Relaxed structures: SiO2

In SiO2, a fraction x of the Si atoms was replaced by Ge. Every composition used one cell of 18 atoms with 6 of these sites, and the atoms and the lattice relaxed.

Si2GeO6 (Ima2), relaxed in r2SCAN (VASP):
{"group": "Ima2", "cell": {"a": 9.105, "b": 4.863, "c": 10.909}, "sites": [["Ge", "4b", 0.25, 0.2326, 0.4166], ["O", "4b", 0.25, 0.0935, 0.0572], ["O", "4b", 0.25, 0.6159, 0.9525], ["O", "8c", 0.093, 0.2077, 0.8326], ["O", "8c", 0.1053, 0.686, 0.1625], ["Si", "4a", 0, 0, 0.7475], ["Si", "4b", 0.25, 0.7345, 0.586]]}

Si2GeO6 (Ima2), relaxed in PBEsol (GPAW):
{"group": "Ima2", "cell": {"a": 9.192, "b": 4.911, "c": 11.026}, "sites": [["Ge", "4b", 0.25, 0.7383, 0.4168], ["O", "4b", 0.25, 0.1118, 0.9521], ["O", "4b", 0.25, 0.5891, 0.0575], ["O", "8c", 0.0915, 0.7116, 0.8324], ["O", "8c", 0.1049, 0.1861, 0.1627], ["Si", "4a", 0, 0, 0.2478], ["Si", "4b", 0.25, 0.2399, 0.5856]]}

SiGeO4 (C2), relaxed in r2SCAN (VASP):
{"group": "C2", "cell": {"a": 10.404, "b": 11.037, "c": 4.868, "beta": 117.76}, "sites": [["Ge", "2b", 0, 0.7491, 0.5], ["Ge", "4c", 0.2462, 0.4174, 0.5185], ["O", "4c", 0.0934, 0.3314, 0.2978], ["O", "4c", 0.0944, 0.8374, 0.3627], ["O", "4c", 0.1043, 0.161, 0.919], ["O", "4c", 0.108, 0.6604, 0.8145], ["O", "4c", 0.2457, 0.4534, 0.8664], ["O", "4c", 0.2462, 0.0561, 0.6476], ["Si", "2a", 0, 0.2462, 0], ["Si", "4c", 0.2471, 0.0852, 0.9763]]}

SiGeO4 (C2), relaxed in PBEsol (GPAW):
{"group": "C2", "cell": {"a": 10.507, "b": 11.164, "c": 4.924, "beta": 117.88}, "sites": [["Ge", "2b", 0, 0.747, 0.5], ["Ge", "4c", 0.248, 0.4175, 0.5131], ["O", "4c", 0.0908, 0.3343, 0.2999], ["O", "4c", 0.0936, 0.8338, 0.3566], ["O", "4c", 0.1055, 0.6575, 0.8168], ["O", "4c", 0.1056, 0.1644, 0.9234], ["O", "4c", 0.2409, 0.0559, 0.6491], ["O", "4c", 0.2494, 0.4535, 0.8634], ["Si", "2a", 0, 0.2493, 0], ["Si", "4c", 0.246, 0.0849, 0.9821]]}

SiGe5O12 (Cm), unstable to distortion according to a learned potential, relaxed in PBEsol (GPAW):
{"group": "Cm", "cell": {"a": 12.354, "b": 9.494, "c": 4.917, "beta": 112.92}, "sites": [["Ge", "2a", 0.1655, 0, 0.4398], ["Ge", "2a", 0.1681, 0.5, 0.8943], ["Ge", "2a", 0.3359, 0.5, 0.5587], ["Ge", "4b", 0.499, 0.2485, 0.0078], ["O", "2a", 0.1927, 0.5, 0.5609], ["O", "2a", 0.2038, 0, 0.8255], ["O", "2a", 0.3015, 0, 0.4007], ["O", "2a", 0.3115, 0.5, 0.1772], ["O", "4b", 0.0811, 0.1539, 0.3243], ["O", "4b", 0.0933, 0.3418, 0.8778], ["O", "4b", 0.4082, 0.1421, 0.1189], ["O", "4b", 0.4126, 0.343, 0.691], ["Si", "2a", 0.3325, 0, 0.1032]]}

GeO2 (Ibam), unstable to distortion according to a learned potential, relaxed in r2SCAN (VASP):
{"group": "Ibam", "cell": {"a": 4.875, "b": 11.358, "c": 9.507}, "sites": [["Ge", "4a", 0, 0, 0.25], ["Ge", "8j", 0.2157, 0.3347, 0], ["O", "8j", 0.1386, 0.3068, 0.5], ["O", "16k", 0.2202, 0.0877, 0.3473]]}

GeO2 (Ibam), unstable to distortion according to a learned potential, relaxed in PBEsol (GPAW):
{"group": "Ibam", "cell": {"a": 4.9, "b": 11.51, "c": 9.588}, "sites": [["Ge", "4a", 0, 0, 0.25], ["Ge", "8j", 0.2234, 0.3347, 0], ["O", "8j", 0.134, 0.3069, 0.5], ["O", "16k", 0.227, 0.0873, 0.3453]]}
